Relaxed structures from a DFT study of Er on Sn's site in SnO2 (P42/mnm)

They can include metastable forms and reference structures, such as a clean host or a free molecule. Learned potentials proposed many of the starting structures, and made any amorphous part.

A periodic cell (ErO48Sn23, charge -1), relaxed in r2SCAN:
72
Lattice="9.5187 0 0 0 9.5187 0 0 0 9.6027" pbc="T T T"
O 3.847 0.932 1.601
Sn 2.395 2.397 1.595
Sn 7.134 2.381 1.609
O 0.92 3.839 1.602
O 5.676 3.829 1.603
O 3.84 5.688 1.602
O 8.592 5.677 1.601
Sn 2.38 7.133 1.61
Sn 7.118 7.119 1.596
O 5.664 8.583 1.601
O 8.558 0.971 1.714
O 0.956 8.543 1.715
O 1.469 1.458 3.196
O 6.176 1.477 3.212
O 3.3 3.312 3.205
O 8.025 3.349 3.213
Sn 4.757 4.757 3.201
Sn 9.515 4.758 3.203
O 1.488 6.165 3.213
O 6.213 6.203 3.205
O 3.337 8.037 3.213
O 8.044 8.058 3.197
Sn 4.755 9.517 3.202
Sn 9.516 9.517 3.209
O 3.82 0.915 4.798
O 8.591 0.934 4.798
Sn 2.37 2.372 4.798
Sn 7.132 2.382 4.797
O 0.902 3.81 4.798
O 5.67 3.832 4.798
O 3.843 5.683 4.798
O 8.611 5.706 4.798
Sn 2.38 7.132 4.797
Sn 7.141 7.144 4.797
O 0.922 8.582 4.798
O 5.692 8.602 4.798
O 1.468 1.459 6.4
O 6.176 1.477 6.382
O 3.3 3.312 6.39
O 8.026 3.348 6.382
Sn 4.756 4.758 6.396
Sn 9.515 4.758 6.394
O 1.487 6.165 6.382
O 6.213 6.203 6.39
O 3.337 8.037 6.382
O 8.044 8.057 6.398
Sn 4.755 9.517 6.395
Sn 9.516 9.517 6.387
O 8.556 0.969 7.883
O 0.957 8.545 7.881
O 3.847 0.934 7.994
Sn 2.396 2.398 8.001
Sn 7.133 2.38 7.985
O 0.922 3.84 7.993
O 5.676 3.827 7.992
O 3.838 5.687 7.993
O 8.593 5.678 7.994
Sn 2.38 7.133 7.985
Sn 7.117 7.119 8
O 5.665 8.583 7.994
O 6.221 1.446 9.599
O 1.532 1.525 9.599
O 3.326 3.34 9.6
O 8.058 3.302 9.598
Sn 4.758 4.757 9.598
Sn 9.515 4.757 9.599
O 1.455 6.211 9.599
O 6.188 6.176 9.599
O 7.979 7.994 9.599
O 3.29 8.07 9.599
Er 0 9.516 9.6
Sn 4.755 9.517 9.598

A periodic cell (ErO48Sn23, charge +1), relaxed in r2SCAN:
72
Lattice="9.5187 0 0 0 9.5187 0 0 0 9.6027" pbc="T T T"
O 3.188 3.176 0.009
Sn 0.018 4.75 -0.001
O 1.423 6.274 0.019
O 8.003 7.881 0.001
Sn 4.808 9.509 0.008
O 1.586 0.652 0.674
O 1.184 8.98 1.508
O 3.985 0.989 1.622
Sn 7.106 2.429 1.623
O 0.939 3.758 1.58
O 5.616 3.81 1.567
O 3.793 5.617 1.596
O 8.577 5.618 1.591
Sn 7.096 7.048 1.589
Sn 2.466 7.15 1.564
O 5.702 8.559 1.608
O 8.519 1.002 1.746
Sn 2.424 2.322 1.702
O 1.4 6.32 3.115
O 8.133 8.033 3.131
Sn 9.451 0.096 3.242
O 6.192 1.501 3.23
O 3.32 3.305 3.224
O 8.028 3.366 3.22
Sn 0.02 4.754 3.188
Sn 4.764 4.756 3.205
O 6.211 6.207 3.213
O 3.337 8.067 3.175
Sn 4.812 9.514 3.213
O 1.44 1.482 3.28
O 0.922 8.628 4.75
O 3.831 0.893 4.8
O 8.56 0.955 4.84
Sn 2.406 2.378 4.804
Sn 7.11 2.419 4.811
O 0.955 3.855 4.793
O 5.66 3.87 4.803
O 3.795 5.702 4.761
O 8.635 5.713 4.777
Sn 2.361 7.164 4.768
Sn 7.195 7.157 4.78
O 5.739 8.599 4.797
O 3.344 3.347 6.333
O 1.506 1.46 6.403
O 6.139 1.512 6.391
O 7.984 3.426 6.371
Sn 0.009 4.766 6.383
Sn 4.741 4.829 6.375
O 1.446 6.228 6.377
O 6.21 6.219 6.37
O 3.324 8.048 6.376
O 8.077 8.04 6.413
Sn 0.022 9.51 6.376
Sn 4.774 9.502 6.393
O 8.586 1.106 7.761
Sn 2.49 2.444 7.877
O 3.81 0.91 8.031
Sn 7.101 2.45 7.958
O 0.938 3.765 8.014
O 5.575 3.806 7.998
O 3.734 5.639 7.995
O 8.609 5.645 7.997
Sn 7.108 7.07 7.984
Sn 2.333 7.193 7.981
O 0.92 8.638 7.96
O 5.704 8.597 7.99
Er 9.119 0.099 9.501
O 6.348 1.371 9.579
O 8.079 3.28 9.593
Sn 4.684 4.738 9.582
O 6.142 6.146 9.577
O 3.379 8.026 9.574

A periodic cell (ErO96Sn47, charge -1), relaxed in r2SCAN:
144
Lattice="-9.5187 -9.5187 0 9.5187 -9.5187 0 0 -9.5187 9.6027" pbc="T T T"
O -1.455 -15.737 0
Sn -0.001 -14.285 0
O -3.305 -12.824 0
O 1.452 -12.822 0
O -6.223 -10.97 0
O -1.455 -10.973 0
O 3.303 -10.971 0
O 7.987 -11.045 0
Sn -4.768 -9.519 0
Sn 0 -9.518 0
Sn 4.767 -9.518 0
O -3.304 -8.066 0
O 1.454 -8.064 0
O 6.222 -8.067 0
O -7.988 -7.992 0
O -6.182 -6.181 0
O -1.452 -6.215 0
O 3.305 -6.213 0
Sn -4.76 -4.759 0
Sn 0.001 -4.752 0
Sn 4.76 -4.76 0
O -3.336 -3.338 0
O 1.454 -3.3 0
Er 0.001 -0.001 0
Sn -2.378 -16.659 1.617
Sn 2.397 -16.64 1.601
O -3.836 -15.202 1.6
O 0.928 -15.187 1.609
O -5.682 -13.354 1.6
O 3.832 -13.35 1.608
O -0.927 -13.349 1.597
Sn -7.141 -11.897 1.617
Sn -2.381 -11.899 1.6
Sn 2.382 -11.9 1.599
Sn 7.122 -11.915 1.601
O -3.832 -10.446 1.597
O 0.926 -10.445 1.594
O 5.667 -10.449 1.609
O -5.667 -8.588 1.609
O -0.927 -8.592 1.594
O 3.831 -8.591 1.597
Sn -2.382 -7.137 1.599
Sn 2.381 -7.138 1.6
O -3.832 -5.687 1.608
O 0.927 -5.688 1.597
O -0.928 -3.85 1.608
O -0.958 -18.074 1.72
O -8.561 -10.483 1.72
O -1.468 -20.501 3.208
Sn 0 -19.037 3.221
O -3.344 -17.555 3.221
O 1.467 -17.573 3.207
O -6.215 -15.733 3.201
O -1.484 -15.691 3.222
O 3.31 -15.726 3.207
Sn -4.759 -14.278 3.204
Sn -0.006 -14.273 3.203
Sn 4.759 -14.278 3.201
O -8.034 -12.865 3.222
O -3.304 -12.823 3.202
O 1.452 -12.822 3.197
O 6.209 -12.83 3.207
O -6.175 -11.001 3.221
O -1.456 -10.974 3.195
O 3.303 -10.971 3.197
Sn -4.755 -9.524 3.203
Sn 0 -9.518 3.189
Sn 4.755 -9.513 3.203
O -3.304 -8.066 3.197
O 1.456 -8.063 3.195
O -1.452 -6.215 3.197
Sn 0.006 -4.764 3.203
O -0.921 -22.866 4.797
Sn -2.378 -21.415 4.801
Sn 2.381 -21.418 4.807
O -3.83 -19.959 4.798
O 0.926 -19.965 4.828
O -0.926 -18.11 4.828
O 3.829 -18.116 4.798
Sn -2.381 -16.656 4.807
Sn 2.378 -16.659 4.801
O -3.837 -15.201 4.805
O 0.92 -15.209 4.797
O 5.682 -15.201 4.798
O -5.682 -13.355 4.805
O 3.837 -13.355 4.798
O -0.921 -13.347 4.805
Sn -2.378 -11.896 4.802
Sn 2.381 -11.899 4.796
O -3.83 -10.44 4.805
O 0.926 -10.446 4.774
O -0.926 -8.591 4.774
O 3.829 -8.597 4.805
Sn -2.381 -7.138 4.796
Sn 2.378 -7.141 4.802
O 0.92 -5.69 4.805
Sn -0.006 -23.791 6.4
O 1.452 -22.341 6.405
O -1.456 -20.492 6.407
O 3.303 -20.489 6.405
Sn -4.755 -19.043 6.4
Sn 0 -19.037 6.413
Sn 4.755 -19.032 6.4
O -3.303 -17.585 6.405
O 1.455 -17.582 6.407
O 6.175 -17.555 6.381
O -6.209 -15.726 6.396
O -1.453 -15.733 6.406
O 3.304 -15.733 6.401
O 8.035 -15.691 6.381
Sn -4.76 -14.278 6.402
Sn 0.006 -14.283 6.4
Sn 4.759 -14.278 6.399
O 1.484 -12.865 6.381
O -3.31 -12.829 6.396
O 6.214 -12.823 6.401
O -1.467 -10.983 6.395
O 3.344 -11.001 6.381
Sn 0 -9.518 6.382
O 1.467 -8.054 6.395
O 8.56 -18.074 7.883
O 0.959 -10.482 7.882
O 0.928 -24.706 7.994
O -0.927 -22.868 8.006
O 3.831 -22.869 7.995
Sn -2.381 -21.417 8.003
Sn 2.382 -21.419 8.004
O -3.832 -19.965 8.006
O 0.926 -19.963 8.009
O 5.667 -19.967 7.994
O -5.667 -18.107 7.994
O -0.927 -18.111 8.009
O 3.831 -18.11 8.006
Sn -2.382 -16.655 8.004
Sn 2.381 -16.657 8.003
Sn 7.141 -16.659 7.986
Sn -7.122 -16.64 8.002
O -3.832 -15.206 7.995
O 0.927 -15.207 8.006
O 5.683 -15.202 8.002
O -0.928 -13.368 7.994
O 3.837 -13.354 8.003
Sn -2.397 -11.915 8.002
Sn 2.378 -11.897 7.986

A periodic cell (ErO48Sn23, charge +1), relaxed in HSE06:
72
Lattice="9.5187 0 0 0 9.5187 0 0 0 9.6027" pbc="T T T"
O 3.181 3.167 0.009
O 1.433 6.274 0.018
O 7.981 7.864 -0.001
Sn 4.804 9.512 0.007
O 1.586 0.638 0.714
O 1.189 8.984 1.531
O 3.984 0.981 1.626
Sn 7.105 2.431 1.626
O 0.936 3.758 1.581
O 5.614 3.814 1.569
O 3.807 5.616 1.593
O 8.585 5.62 1.587
Sn 7.089 7.045 1.59
Sn 2.477 7.14 1.564
O 5.697 8.563 1.604
Sn 2.426 2.32 1.709
O 8.512 1.009 1.766
O 1.417 6.309 3.115
O 8.124 8.034 3.133
Sn 9.444 0.102 3.249
O 6.194 1.505 3.232
O 3.316 3.303 3.226
O 8.021 3.368 3.22
Sn 0.014 4.755 3.185
Sn 4.764 4.757 3.206
O 6.217 6.207 3.212
O 3.336 8.061 3.174
Sn 4.814 9.513 3.213
O 1.443 1.486 3.284
O 0.915 8.63 4.749
O 3.836 0.896 4.798
O 8.566 0.954 4.84
Sn 2.399 2.379 4.803
Sn 7.112 2.419 4.81
O 0.946 3.859 4.79
O 5.658 3.875 4.8
O 3.806 5.704 4.761
O 8.636 5.712 4.776
Sn 2.364 7.163 4.766
Sn 7.198 7.159 4.78
O 5.733 8.6 4.798
O 3.344 3.351 6.328
O 1.512 1.475 6.41
O 6.141 1.517 6.389
O 7.987 3.418 6.369
Sn 0.006 4.766 6.38
Sn 4.747 4.832 6.371
O 1.455 6.223 6.372
O 6.215 6.219 6.369
O 3.321 8.048 6.372
O 8.069 8.036 6.415
Sn 0.021 9.51 6.374
Sn 4.772 9.508 6.393
O 8.575 1.1 7.749
Sn 2.502 2.461 7.869
O 0.925 8.63 7.934
O 3.813 0.918 8.028
Sn 7.102 2.451 7.954
O 0.94 3.769 8.012
O 5.58 3.815 7.996
O 3.747 5.642 7.992
O 8.613 5.638 7.995
Sn 7.102 7.06 7.984
Sn 2.333 7.194 7.974
O 5.694 8.597 7.989
Er 9.118 0.09 9.506
O 6.339 1.384 9.579
O 8.077 3.276 9.592
Sn 0.018 4.747 9.601
Sn 4.689 4.738 9.581
O 6.141 6.14 9.578
O 3.369 8.028 9.575

A periodic cell (ErO48Sn23, charge -1), relaxed in HSE06:
72
Lattice="9.5187 0 0 0 9.5187 0 0 0 9.6027" pbc="T T T"
O 3.851 0.931 1.601
Sn 2.399 2.401 1.598
Sn 7.133 2.38 1.619
O 0.922 3.845 1.6
O 5.675 3.831 1.604
O 3.839 5.685 1.604
O 8.591 5.671 1.601
Sn 2.38 7.134 1.618
Sn 7.113 7.115 1.596
O 5.661 8.584 1.601
O 8.551 0.974 1.735
O 0.962 8.54 1.737
O 1.472 1.465 3.198
O 6.175 1.481 3.217
O 3.301 3.31 3.206
O 8.025 3.348 3.217
Sn 4.757 4.757 3.2
Sn 9.516 4.757 3.199
O 1.489 6.167 3.217
O 6.213 6.205 3.206
O 3.338 8.034 3.217
O 8.04 8.05 3.198
Sn 4.756 9.517 3.2
Sn 9.515 9.517 3.213
O 3.823 0.912 4.797
O 8.592 0.93 4.798
Sn 2.372 2.373 4.798
Sn 7.133 2.381 4.798
O 0.901 3.817 4.798
O 5.67 3.837 4.798
O 3.845 5.679 4.797
O 8.612 5.699 4.797
Sn 2.38 7.134 4.798
Sn 7.141 7.142 4.798
O 0.92 8.585 4.798
O 5.689 8.604 4.797
O 1.472 1.465 6.398
O 6.175 1.481 6.379
O 3.301 3.31 6.39
O 8.025 3.348 6.379
Sn 4.756 4.758 6.394
Sn 9.516 4.757 6.396
O 1.489 6.167 6.378
O 6.213 6.205 6.39
O 3.339 8.034 6.379
O 8.04 8.05 6.398
Sn 4.756 9.517 6.394
Sn 9.516 9.517 6.383
O 8.55 0.973 7.86
O 0.963 8.541 7.859
O 3.852 0.93 7.995
Sn 2.399 2.4 7.997
Sn 7.133 2.381 7.978
O 0.922 3.845 7.995
O 5.674 3.831 7.992
O 3.839 5.684 7.992
O 8.591 5.671 7.995
Sn 2.379 7.134 7.977
Sn 7.114 7.116 7.999
O 5.66 8.585 7.995
O 1.551 1.544 9.599
O 6.227 1.451 9.599
O 3.329 3.34 9.599
O 8.056 3.295 9.599
Sn 4.757 4.757 9.6
Sn 9.515 4.758 9.599
O 1.457 6.22 9.599
O 6.183 6.174 9.598
O 7.961 7.974 9.599
O 3.285 8.066 9.599
Sn 4.756 9.517 9.6
Er 9.517 9.516 9.599

A periodic cell (ErO48Sn23, net moment 1 μB), relaxed in HSE06:
72
Lattice="9.5187 0 0 0 9.5187 0 0 0 9.6027" pbc="T T T"
O 1.555 1.506 0.014
O 1.448 6.234 0.016
O 8.005 7.962 0.014
O 3.277 8.069 0.016
O 3.858 0.93 1.599
Sn 2.413 2.406 1.592
Sn 7.124 2.39 1.62
O 0.933 3.846 1.602
O 5.684 3.826 1.601
O 3.884 5.633 1.605
O 8.588 5.66 1.599
Sn 2.478 7.036 1.596
Sn 7.108 7.101 1.592
O 5.666 8.578 1.602
O 8.548 0.97 1.749
O 0.97 8.54 1.742
Sn 4.761 0.003 3.198
O 1.472 1.429 3.178
O 6.182 1.483 3.222
O 3.305 3.296 3.207
O 8.027 3.336 3.222
Sn 4.78 4.734 3.214
Sn 9.511 4.753 3.198
O 1.465 6.207 3.179
O 6.221 6.206 3.207
O 8.083 8.045 3.178
O 3.303 8.052 3.178
Sn 9.434 0.081 3.284
O 3.819 0.897 4.793
Sn 2.378 2.364 4.799
Sn 7.109 2.405 4.813
O 0.914 3.816 4.787
O 5.661 3.85 4.814
O 3.828 5.689 4.774
O 8.62 5.698 4.793
Sn 2.367 7.147 4.786
Sn 7.15 7.136 4.799
O 0.905 8.607 4.779
O 5.695 8.597 4.787
O 8.563 0.955 4.855
O 1.472 1.46 6.399
O 6.154 1.493 6.382
O 3.298 3.311 6.391
O 8.018 3.364 6.382
Sn 0.006 4.753 6.393
Sn 4.728 4.787 6.393
O 1.478 6.188 6.374
O 6.206 6.213 6.391
O 3.323 8.04 6.374
O 8.051 8.045 6.399
Sn 0.013 9.502 6.393
Sn 4.761 9.508 6.394
O 8.527 0.991 7.821
O 0.949 8.562 7.904
O 3.852 0.917 7.997
Sn 2.406 2.389 8.001
Sn 7.111 2.403 7.969
O 0.931 3.839 8
O 5.668 3.843 7.975
O 3.823 5.694 8.004
O 8.6 5.666 7.997
Sn 2.365 7.149 7.981
Sn 7.126 7.108 8.001
O 5.672 8.58 8
Er 9.409 0.105 9.54
Sn 4.765 -0.001 9.599
O 6.25 1.436 9.598
O 3.337 3.333 9.594
O 8.074 3.268 9.598
Sn 4.777 4.737 9.58
Sn 9.515 4.749 9.599
O 6.186 6.173 9.594

A periodic cell (ErO48Sn23, charge +1), relaxed in DD-RSH-CAM:
72
Lattice="9.5187 0 0 0 9.5187 0 0 0 9.6027" pbc="T T T"
O 3.176 3.155 0.011
O 1.438 6.276 0.017
Sn 4.8 9.514 0.004
O 1.565 0.629 0.76
O 3.972 0.971 1.626
Sn 7.106 2.426 1.625
O 0.935 3.761 1.579
O 5.62 3.814 1.571
O 3.822 5.619 1.587
O 8.595 5.628 1.588
Sn 7.083 7.047 1.591
Sn 2.485 7.132 1.567
O 5.689 8.564 1.602
O 1.187 8.993 1.563
Sn 2.425 2.318 1.719
O 8.506 0.997 1.759
O 1.433 6.298 3.118
O 8.112 8.04 3.135
O 6.196 1.506 3.232
O 3.317 3.304 3.226
O 8.022 3.363 3.216
Sn 0.014 4.754 3.184
Sn 4.766 4.756 3.205
O 6.221 6.206 3.209
O 3.336 8.056 3.175
Sn 4.812 9.517 3.212
Sn 9.443 0.107 3.253
O 1.442 1.494 3.291
O 0.91 8.632 4.749
O 3.839 0.899 4.799
O 8.569 0.958 4.841
Sn 2.397 2.383 4.803
Sn 7.11 2.422 4.808
O 0.939 3.862 4.791
O 5.662 3.881 4.799
O 3.818 5.707 4.76
O 8.633 5.71 4.773
Sn 2.366 7.164 4.766
Sn 7.195 7.163 4.779
O 5.723 8.6 4.795
O 3.347 3.358 6.319
O 1.512 1.488 6.411
O 6.148 1.516 6.385
O 7.998 3.402 6.371
Sn 0.004 4.77 6.378
Sn 4.751 4.833 6.369
O 1.462 6.22 6.369
O 6.218 6.219 6.369
O 3.318 8.048 6.371
O 8.06 8.035 6.41
Sn 0.017 9.512 6.37
Sn 4.77 9.511 6.39
O 8.565 1.071 7.763
Sn 2.511 2.476 7.857
O 0.925 8.62 7.913
O 3.818 0.927 8.021
Sn 7.104 2.441 7.954
O 0.947 3.785 8.01
O 5.588 3.816 7.992
O 3.76 5.639 7.995
O 8.612 5.638 7.994
Sn 7.096 7.064 7.979
Sn 2.339 7.186 7.97
O 5.68 8.597 7.988
Er 9.138 0.065 9.509
O 6.322 1.398 9.58
O 8.078 3.272 9.589
Sn 0.017 4.748 9.599
Sn 4.706 4.735 9.58
O 6.147 6.138 9.576
O 7.96 7.871 9.599
O 3.35 8.041 9.577

A periodic cell (ErO48Sn23, charge -1), relaxed in DD-RSH-CAM:
72
Lattice="9.5187 0 0 0 9.5187 0 0 0 9.6027" pbc="T T T"
O 3.854 0.928 1.601
Sn 2.403 2.405 1.596
Sn 7.133 2.382 1.616
O 5.674 3.835 1.606
O 0.922 3.85 1.602
O 3.839 5.681 1.606
O 8.591 5.665 1.601
Sn 2.381 7.133 1.617
Sn 7.109 7.111 1.597
O 5.658 8.587 1.601
O 8.55 0.972 1.743
O 0.963 8.543 1.744
O 1.476 1.471 3.196
O 6.178 1.483 3.216
O 3.301 3.307 3.205
O 8.025 3.342 3.216
Sn 4.756 4.758 3.202
Sn 9.515 4.758 3.203
O 1.488 6.173 3.216
O 6.212 6.208 3.206
O 3.335 8.032 3.217
O 8.037 8.045 3.197
Sn 4.756 9.517 3.202
Sn 9.516 9.517 3.216
O 3.826 0.91 4.798
O 8.594 0.925 4.798
Sn 2.372 2.373 4.798
Sn 7.133 2.382 4.798
O 0.904 3.821 4.798
O 5.668 3.84 4.798
O 3.845 5.675 4.798
O 8.609 5.694 4.798
Sn 2.38 7.133 4.798
Sn 7.141 7.142 4.798
O 0.919 8.59 4.798
O 5.687 8.605 4.798
O 1.476 1.471 6.399
O 6.178 1.483 6.379
O 3.301 3.307 6.39
O 8.026 3.341 6.379
Sn 4.756 4.758 6.394
Sn 9.516 4.758 6.393
O 1.488 6.173 6.379
O 6.212 6.208 6.389
O 3.335 8.032 6.379
O 8.037 8.044 6.399
Sn 4.756 9.517 6.394
Sn 9.516 9.517 6.38
O 8.549 0.971 7.852
O 0.963 8.543 7.852
O 3.854 0.929 7.994
Sn 2.404 2.405 7.999
Sn 7.132 2.381 7.979
O 5.674 3.834 7.99
O 0.922 3.85 7.994
O 3.839 5.681 7.99
O 8.591 5.665 7.994
Sn 2.381 7.133 7.979
Sn 7.109 7.111 7.998
O 5.659 8.587 7.994
O 6.231 1.448 9.599
O 1.556 1.551 9.599
O 3.334 3.342 9.6
O 8.061 3.288 9.599
Sn 4.757 4.758 9.598
Sn 9.516 4.757 9.599
O 1.452 6.227 9.599
O 6.179 6.174 9.599
O 7.956 7.965 9.599
O 3.281 8.068 9.599
Sn 4.756 9.517 9.598
Er 9.516 9.516 9.599

A periodic cell (ErO48Sn23, net moment 1 μB), relaxed in DD-RSH-CAM:
72
Lattice="9.5187 0 0 0 9.5187 0 0 0 9.6027" pbc="T T T"
O 1.562 1.522 0.011
O 1.457 6.232 0.017
O 7.989 7.954 0.011
O 3.28 8.06 0.017
O 3.858 0.925 1.599
Sn 2.413 2.406 1.592
Sn 7.122 2.392 1.623
O 0.932 3.849 1.603
O 5.684 3.827 1.603
O 3.893 5.625 1.605
O 8.592 5.659 1.599
Sn 2.491 7.023 1.597
Sn 7.108 7.101 1.593
O 5.662 8.58 1.602
O 8.544 0.974 1.761
O 0.975 8.536 1.754
Sn 4.76 0.002 3.199
O 1.469 1.435 3.182
O 6.184 1.485 3.224
O 3.304 3.294 3.206
O 8.027 3.333 3.224
Sn 4.783 4.731 3.216
Sn 9.512 4.754 3.199
O 1.475 6.204 3.178
O 6.223 6.207 3.206
O 3.307 8.042 3.178
O 8.077 8.047 3.182
Sn 9.427 0.088 3.291
O 3.821 0.898 4.793
Sn 2.378 2.366 4.799
Sn 7.107 2.407 4.814
O 0.912 3.821 4.789
O 5.659 3.852 4.814
O 3.832 5.685 4.775
O 8.618 5.695 4.793
Sn 2.367 7.147 4.785
Sn 7.149 7.137 4.799
O 0.9 8.612 4.776
O 5.691 8.599 4.789
O 8.563 0.954 4.857
O 1.475 1.465 6.399
O 6.156 1.495 6.381
O 3.298 3.309 6.39
O 8.016 3.361 6.381
Sn 0.004 4.756 6.393
Sn 4.729 4.785 6.393
O 1.479 6.192 6.372
O 6.207 6.214 6.39
O 3.32 8.038 6.372
O 8.047 8.042 6.399
Sn 0.013 9.501 6.39
Sn 4.758 9.51 6.393
O 8.524 0.994 7.808
O 0.951 8.56 7.889
O 3.854 0.917 7.997
Sn 2.409 2.394 8.001
Sn 7.11 2.404 7.967
O 0.929 3.845 7.998
O 5.668 3.844 7.974
O 3.826 5.69 8.002
O 8.6 5.663 7.997
Sn 2.366 7.148 7.979
Sn 7.12 7.105 8.001
O 5.667 8.583 7.998
Er 9.405 0.109 9.536
Sn 4.763 -0.001 9.599
O 6.252 1.44 9.598
O 3.34 3.333 9.596
O 8.072 3.266 9.598
Sn 4.781 4.733 9.579
Sn 9.515 4.751 9.599
O 6.185 6.171 9.596
